Orthorhombic MnPt5Ni6 from first principles

The starting structure is a calculated one from the Alexandria database (agm006130682).

PBEsol: plane-wave DFT, gave the structure
PET-OMat-S: machine-learned potential, relaxed for itself
r2SCAN: meta-GGA DFT, relaxed for itself

Computing times, on virtual CPUs of a shared AMD EPYC server
Method | k-points | One run
PBEsol | 9×9×5 | 94 s on 2 CPUs
r2SCAN | 9×9×5 | 1.7 min on 2 CPUs
PET-OMat-S | n/a | under 1 s on 1 CPU
PBEsol+DMFT (w2dynamics) | 10×10×6 | not given
One run is the wall time to compute the 12-atom cell from scratch, at fixed geometry with those k-points, plus any analysis of its bands, orbitals and charges, which differs between methods. DMFT's k-points and times are for primitive cells, which can have fewer atoms, and one run covers its bands and all the iterations of its loop.

The formation energy's elemental references include antiferromagnetic fcc Mn. The density of states is a broadened average over interpolated bands, and can be 20% or more from the value at the Fermi level itself. Bulk MnPt5Ni6 was computed with parallel spins. At its relaxed geometry under PBEsol, the lower of two antiparallel starts ends within 15 meV per magnetic atom, so the true order is left open.

data_MnPt5Ni6
_symmetry_space_group_name_H-M 'Cmmm'
_symmetry_Int_Tables_number 65
_cell_length_a 3.746
_cell_length_b 11.227
_cell_length_c 7.195
_cell_angle_alpha 90
_cell_angle_beta 90
_cell_angle_gamma 90
loop_
_atom_site_label
_atom_site_fract_x
_atom_site_fract_y
_atom_site_fract_z
Mn1 0 0 0
Ni1 0 0.5 0.249
Ni2 0 0.166 0.2465
Pt1 0 0 0.5
Pt2 0 0.339 0
Pt3 0 0.3338 0.5

Property | PBEsol | PET-OMat-S | r2SCAN
Formation energy (eV/atom) | −0.109 | −0.141 | n/a
Spin moment per atom (μB) | 0.62 | n/a | 0.88
Volume per atom (Å³) | 12.61 | 13.08 | n/a
Bulk modulus (GPa) | 208 | 163 | n/a
Density of states within 0.4 eV of E_F (states/eV per atom) | 1.49 | n/a | 0.99
Shear modulus (GPa) | 91 | 83 | n/a

It has no band gap in PBEsol, and the states at the Fermi level are mainly Ni d and Pt d. Dynamical mean-field theory (PBEsol+DMFT in w2dynamics; U = 6 eV and J = 0.76 eV on Mn d; U = 8.5 eV and J = 0.93 eV on Ni d) describes the paramagnet at 600 K. Such results depend on U and J. The paramagnet is a metal whose carriers scatter off the localised d electrons of Mn, so no mass enhancement is given. It has unscreened d moments of up to 3.7 μB.

At 0 K, PBEsol finds no imaginary vibration at the zone centre.